Ti3Ni5 (P4/mmm)

The starting structure is a calculated one from the Alexandria database (agm002190778).

Method
The geometry is from r2SCAN (our DFT code, 500 eV cutoff) under symmetry constraints. Single-point runs followed with the hybrid HSE06 (our DFT code). Values from PBEsol (our DFT code) and the machine-learned potential SevenNet-l3i5 follow a separate relaxation.

Computing times, on virtual CPUs of a shared AMD EPYC server
Method | k-points | One run
r2SCAN (our DFT code) | 13×13×4 | 70 s on 1 CPU
r2SCAN (VASP) | 13×13×4 | not given
PBEsol (our DFT code) | 13×13×4 | 46 s on 1 CPU
r2SCAN+rVV10 (our DFT code) | 13×13×4 | 47 s on 1 CPU
HSE06 (our DFT code) | 12×12×4 | 62 s on 8 CPUs
SevenNet-l3i5 | n/a | under 1 s on 1 CPU
One run is the wall time to compute the 8-atom cell from scratch, at fixed geometry with those k-points, plus any analysis of its bands, orbitals and charges, which differs between methods.

The properties listed below are for a state with no moment on Ni. HSE06 tends to make a metal's bands too wide and its moments too large, so a GGA is often nearer to measurement. The density of states is a broadened average over interpolated bands, and can be 20% or more from the value at the Fermi level itself.

Properties
Property | r2SCAN | HSE06 | PBEsol | SevenNet-l3i5
Formation energy (eV/atom) | −0.408 | n/a | −0.438 | −0.479
Volume per atom (Å³) | 12.47 | n/a | 12.29 | 12.51
Bulk modulus (GPa) | n/a | n/a | 189 | 188
Density of states at E_F (states/eV per atom) | 0.58 | 0.38 | 0.63 | n/a
Shear modulus (GPa) | n/a | n/a | 55 | 44
Highest phonon at Γ (cm⁻¹) | n/a | n/a | 308 | 291

It has no band gap in r2SCAN, and the states at the Fermi level are mainly Ti d and Ni d. It has none in HSE06 either. The force field MEAM has no result, as it relaxes the parent to another structure.

Stability
At 0 K, PBEsol finds no imaginary vibration at the zone centre, though SevenNet-l3i5 finds it unstable, with imaginary vibration in a supercell of 32 atoms (down to 65i cm⁻¹).

Structure
data_Ti3Ni5
_symmetry_space_group_name_H-M 'P4/mmm'
_symmetry_Int_Tables_number 123
_cell_length_a 3.073
_cell_length_b 3.073
_cell_length_c 10.565
_cell_angle_alpha 90
_cell_angle_beta 90
_cell_angle_gamma 90
loop_
_atom_site_label
_atom_site_fract_x
_atom_site_fract_y
_atom_site_fract_z
Ti1 0 0 0
Ti2 0.5 0.5 0.3606
Ni1 0 0 0.5
Ni2 0 0 0.251
Ni3 0.5 0.5 0.1226